Relaxed structures: InBr3

In a sheet of InBr3, every Br atom was replaced by Cl or I. Each began in the structure of InBr3, and the atoms and the in-plane lattice relaxed within its symmetry.

A sheet of InBr3, relaxed in PBEsol (VASP):
8
Lattice="6.7591 -0.0025 0 -3.3774 5.8548 0 0 0 16.1534" pbc="T T F"
Br 2.88 0.864 6.522
Br -0.69 2.927 6.522
Br 2.882 4.987 6.522
In 5.07 0.974 8.077
In -1.688 4.879 8.077
Br 0.5 0.865 9.631
Br 4.072 2.925 9.631
Br 0.501 4.988 9.631

A sheet of InCl3, relaxed in PBEsol (VASP):
8
Lattice="6.4406 -0.0024 0 -3.2182 5.5789 0 0 0 15.9672" pbc="T T F"
Cl 2.762 0.794 6.536
Cl -0.691 2.789 6.536
Cl 2.763 4.782 6.536
In 4.831 0.928 7.984
In -1.608 4.649 7.984
Cl 0.459 0.795 9.431
Cl 3.913 2.787 9.431
Cl 0.461 4.783 9.431

A sheet of InI3, relaxed in PBEsol (VASP):
8
Lattice="7.2486 -0.0027 0 -3.622 6.2789 0 0 0 16.4188" pbc="T T F"
I 3.069 0.961 6.512
I -0.7 3.139 6.512
I 3.071 5.314 6.512
In 5.437 1.044 8.209
In -1.81 5.232 8.209
I 0.556 0.962 9.907
I 4.327 3.137 9.907
I 0.557 5.315 9.907

A sheet of InCl3, held on the lattice of InBr3, relaxed in PBEsol (VASP):
8
Lattice="6.7594 -0.0025 0 -3.3775 5.8551 0 0 0 16.1534" pbc="T T F"
Cl 2.959 0.727 6.652
Cl -0.847 2.927 6.652
Cl 2.961 5.124 6.652
In 5.07 0.974 8.077
In -1.688 4.879 8.077
Cl 0.421 0.728 9.502
Cl 4.229 2.925 9.502
Cl 0.423 5.125 9.502
